Computed properties of LiMgCu12Al2 (Imm2)

LiMgCu12Al2 was derived from MgCu6Al (P-6m2) by replacing 50% of the Mg by Li in an ordered pattern.

How was it computed?
r2SCAN: meta-GGA DFT (VASP), gave the structure
PET-OMAD-S: machine-learned potential, relaxed for itself

Computing times, on virtual CPUs of a shared Intel Xeon server
Method | k-points | One run
r2SCAN (VASP) | 10×10×10 | not given
r2SCAN (GPAW) | 10×10×10 | 22 min on 8 CPUs
PET-OMAD-S | n/a | under 1 s on 1 CPU
One run is the wall time to compute the 16-atom cell from scratch, at fixed geometry with those k-points, plus any analysis of its bands, orbitals and charges, which differs between methods.

The density of states is a broadened average over interpolated bands, and can be 20% or more from the value at the Fermi level itself.

Where are the atoms?
{"space_group": "Imm2 (No. 44)", "abc_angstrom": [5.152, 8.447, 8.94], "angles": [90, 90, 90], "sites": [["Li", "2b", 0, 0.5, 0.0002], ["Mg", "2a", 0, 0, 0.0003], ["Al", "4d", 0, 0.2507, 0.6664], ["Cu", "4c", 0.2507, 0, 0.2542], ["Cu", "4c", 0.254, 0, 0.7473], ["Cu", "2a", 0, 0, 0.5002], ["Cu", "2b", 0, 0.5, 0.4971], ["Cu", "8e", 0.245, 0.2467, 0.4149], ["Cu", "4d", 0, 0.2528, 0.1701]]}

What is known of its stability?
At 0 K, PET-OMAD-S finds no imaginary vibration in a supercell of 32 atoms.

What does the calculation predict?
Formation energy (eV/atom): r2SCAN gives −0.127, PET-OMAD-S gives −0.124
Volume per atom (Å³): r2SCAN gives 12.16, PET-OMAD-S gives 12.03
Bulk modulus (GPa): PET-OMAD-S gives 122
Density of states within 0.4 eV of E_F (states/eV per atom): r2SCAN gives 0.26

It has no band gap in r2SCAN, and the states at the Fermi level are mainly Cu d and Cu p.